Computed properties of TaSiCSn (Pmn21)

TaSiCSn was derived from GeSiCSn (Pmn21; itself made from SiC by substitution) by replacing Ge by Ta.

The geometry is from PBEsol (Quantum ESPRESSO, 60 Ry cutoff) under symmetry constraints. Values from the machine-learned potential MACE-MPA-0 follow a separate relaxation.

Computing times, on virtual CPUs of a shared server
Method | k-points | One run
PBEsol (Quantum ESPRESSO) | 12×4×7 | 2.8 min on 8 CPUs
r2SCAN (VASP) | 12×4×7 | not given
MACE-MPA-0 | n/a | under 1 s on 1 CPU
One run is the wall time to compute the 8-atom cell from scratch, at fixed geometry with those k-points, plus any analysis of its bands, orbitals and charges, which differs between methods.

The cell's proportions changed by 24% as it relaxed. A machine-learned potential finds that this structure, once disturbed, distorts and gains at least 12 meV per atom. The density of states is a broadened average over interpolated bands, and can be 20% or more from the value at the Fermi level itself. The formation energy's elemental references include diamond-cubic C.

Property | PBEsol | MACE-MPA-0
Formation energy (eV/atom) | 0.253 | 0.204
Volume per atom (Å³) | 15.34 | 15.66
Bulk modulus (GPa) | n/a | 131
Density of states at E_F (states/eV per atom) | 0.46 | n/a

It has no band gap in PBEsol, and the states at the Fermi level are mainly Ta d.

At 0 K, MACE-MPA-0 finds no imaginary vibration in a supercell of 64 atoms. In PBEsol it is unstable against its elements.

The crystal is orthorhombic (Pmn21). Its primitive cell in POSCAR format:
TaSiCSn
1.0
3.1044 0 0
0 9.1375 0
0 0 4.3269
C Si Ta Sn
2 2 2 2
Direct
0 0.937 0.0563
0.5 0.063 0.5563
0.5 0.9031 0.2859
0 0.0969 0.7859
0 0.4104 0.8382
0.5 0.5896 0.3382
0.5 0.2744 0.3196
0 0.7256 0.8196